Hexagonal Eu2Cu2SiGe from first principles

This crystal was modelled from Ca2Zn2SiGe (P-6m2) by replacing Zn by Cu, then replacing Ca by Eu.

Method
Structure relaxed by PBEsol in our DFT code. Relaxed separately: the hybrid HSE06 (our DFT code) and PBEsol+U (VASP; U = 6 eV on Eu f).

Computing times, on virtual CPUs of a shared AMD EPYC server
Method | k-points | One run
PBEsol (our DFT code) | 10×10×4 | 76 s on 1 CPU
PBEsol+U (VASP) | 10×10×4 | not given
r2SCAN (our DFT code) | 10×10×4 | 72 s on 1 CPU
mBEEF (VASP) | 10×10×4 | not given
HSE06 (our DFT code) | 8×8×3 | 68 s on 8 CPUs
HISS (our DFT code) | 8×8×3 | 62 s on 8 CPUs
One run is the wall time to compute the 6-atom cell from scratch, at fixed geometry with those k-points, plus any analysis of its bands, orbitals and charges, which differs between methods.

PBEsol: Without U the 4f levels lie too near the Fermi level. HSE06: An open 4f shell can settle in one of several states, which need not be the lowest. PBEsol+U: An open 4f shell can settle in one of several states. HSE06 tends to make a metal's bands too wide and its moments too large, so a GGA is often nearer to measurement. The density of states is a broadened average over interpolated bands, and can be 20% or more from the value at the Fermi level itself. Bulk Eu2Cu2SiGe was computed with parallel spins. At its relaxed geometry under PBEsol, the lower of two antiparallel starts ends within 15 meV per magnetic atom, so the true order is left open.

Properties
Property | Method and value
Formation energy (eV/atom) | PBEsol gives −0.524, HSE06 gives −0.403
Spin moment per atom (μB) | PBEsol gives 2.19, HSE06 gives 2.31, PBEsol+U gives 2.36
Volume per atom (Å³) | PBEsol gives 20.14, HSE06 gives 22.49, PBEsol+U gives 21.40
Bulk modulus (GPa) | PBEsol gives 72, HSE06 gives 57
Density of states at E_F (states/eV per atom) | PBEsol gives 2.14, HSE06 gives 0.49, PBEsol+U gives 0.82
Shear modulus (GPa) | PBEsol gives 38, HSE06 gives 29

It has no band gap in PBEsol, and the states at the Fermi level are mainly Eu f. It has none in HSE06 or HISS either.

Stability
At 0 K, PBEsol finds no imaginary vibration at the zone centre.

Structure
The crystal is hexagonal (P-6m2). Its primitive cell in POSCAR format:
Eu2Cu2SiGe
1.0
4.1166 0 0
-2.0583 3.5651 0
0 0 8.2326
Si Eu Cu Ge
1 2 2 1
Direct
0.6667 0.3333 0
0 0 0.2481
0 0 0.7519
0.3333 0.6667 0
0.6667 0.3333 0.5
0.3333 0.6667 0.5